Computed properties of MgLuCu2 (Cmcm)

This crystal was modelled from MgYCu2 (Fm-3m) by replacing Y by Lu, then relaxing it anew from a structure of space group Cmcm.

How was it computed?
The geometry is from r2SCAN (our DFT code, 500 eV cutoff) under symmetry constraints. Values from the hybrid HSE06 (our DFT code), PBEsol (our DFT code) and the machine-learned potential MACE-MPA-0 follow a separate relaxation.

Computing times, on virtual CPUs of a shared AMD EPYC server
Method | k-points | One run
r2SCAN (our DFT code) | 9×9×6 | 2.3 min on 1 CPU
r2SCAN (VASP) | 9×9×6 | not given
PBEsol (our DFT code) | 9×9×6 | 90 s on 1 CPU
r2SCAN-L (VASP) | 9×9×6 | not given
HSE06 (our DFT code) | 7×7×5 | 89 s on 8 CPUs
MACE-MPA-0 | n/a | under 1 s on 1 CPU
One run is the wall time to compute the 8-atom cell from scratch, at fixed geometry with those k-points, plus any analysis of its bands, orbitals and charges, which differs between methods.

The cell's proportions changed by 32% as it relaxed. HSE06 tends to make a metal's bands too wide and its moments too large, so a GGA is often nearer to measurement. The density of states is a broadened average over interpolated bands, and can be 20% or more from the value at the Fermi level itself.

What does the calculation predict?
Formation energy (eV/atom): r2SCAN gives −0.129, HSE06 gives −0.139, PBEsol gives −0.122, MACE-MPA-0 gives −0.171
Volume per atom (Å³): r2SCAN gives 18.43, HSE06 gives 19.17, PBEsol gives 18.10, MACE-MPA-0 gives 18.94
Bulk modulus (GPa): PBEsol gives 56, MACE-MPA-0 gives 62
Density of states at E_F (states/eV per atom): r2SCAN gives 0.48, HSE06 gives 0.44, PBEsol gives 0.51
Highest phonon at Γ (cm⁻¹): HSE06 gives 239, PBEsol gives 246, MACE-MPA-0 gives 214

It has no band gap in r2SCAN. It has none in HSE06 either.

What is known of its stability?
At 0 K, PBEsol finds no imaginary vibration at the zone centre. In r2SCAN another structure, of space group Fm-3m, lies 59 meV/atom lower.

Where are the atoms?
data_MgLuCu2
_symmetry_space_group_name_H-M 'Cmcm'
_symmetry_Int_Tables_number 63
_cell_length_a 3.537
_cell_length_b 12.652
_cell_length_c 6.59
_cell_angle_alpha 90
_cell_angle_beta 90
_cell_angle_gamma 90
loop_
_atom_site_label
_atom_site_fract_x
_atom_site_fract_y
_atom_site_fract_z
Mg1 0 0.237 0.25
Cu1 0 0.6055 0.0564
Lu1 0 0.0377 0.75